Trigonal Cs2NaRhCl6 from first principles

This crystal was built from Cs2LiRhCl6 (P-3m1; itself a constructed crystal) by replacing Li by Na.

r2SCAN: meta-GGA DFT (our DFT code), gave the structure
HSE06: hybrid DFT (VASP), at the r2SCAN geometry
PBEsol: plane-wave DFT (our DFT code), relaxed for itself

Computing times, on virtual CPUs of a shared AMD EPYC server
Method | k-points | One run
r2SCAN (our DFT code) | 4×4×4 | 42 s on 1 CPU
PBEsol (our DFT code) | 4×4×4 | 23 s on 1 CPU
r2SCAN+D3(BJ)+SOC (our DFT code) | 4×4×4 | 2.7 min on 2 CPUs
DD-RSH-CAM (our DFT code) | 2×2×2 | 52 s on 1 CPU
HSE06 (VASP) | 3×3×3 | not given
One run is the wall time to compute the 10-atom cell from scratch, at fixed geometry with those k-points, plus any analysis of its bands, orbitals and charges, which differs between methods. One run of DD-RSH-CAM (our DFT code) leaves out the run for its permittivity. Semilocal runs correct the energies, forces and stresses of HSE06 (VASP) for a coarse k-mesh, and a single run's time leaves them out.

The HSE06 k-mesh is coarse, which can put its gap about 0.05 eV off.

The crystal is trigonal (P-3m1). Its primitive cell in POSCAR format:
Cs2NaRhCl6
1.0
7.2559 0 0
-3.628 6.2838 0
0 0 6.5213
Na Cl Rh Cs
1 6 1 2
Direct
0 0 0
0.3091 0.1546 0.7088
0.6909 0.8454 0.2912
0.8454 0.1546 0.7088
0.1546 0.8454 0.2912
0.8454 0.6909 0.7088
0.1546 0.3091 0.2912
0 0 0.5
0.6667 0.3333 0.2789
0.3333 0.6667 0.7211

Property | Method and value
Band gap (eV) | r2SCAN gives 2.13, HSE06 gives 3.53, PBEsol gives 1.78
Formation energy (eV/atom) | r2SCAN gives −1.745, PBEsol gives −1.535
Volume per atom (Å³) | r2SCAN gives 29.73, PBEsol gives 29.44
Mean static permittivity | r2SCAN gives 5.7, PBEsol gives 5.9
Bulk modulus (GPa) | PBEsol gives 9
Harmonic-mean hole mass (m_e) | r2SCAN gives 4.01, PBEsol gives 3.74

In r2SCAN the gap is nearly direct; the valence edge is mainly Rh d and Cl p; the conduction edge is mainly Rh d and Cl p. The hybrid DD-RSH-CAM in our DFT code disagrees on the band gap, giving 6.27 eV.

A sample of this composition has been made, with a cell that fits R-3m (Liu et al., 2024).

At 0 K, r2SCAN finds no imaginary vibration at the zone centre.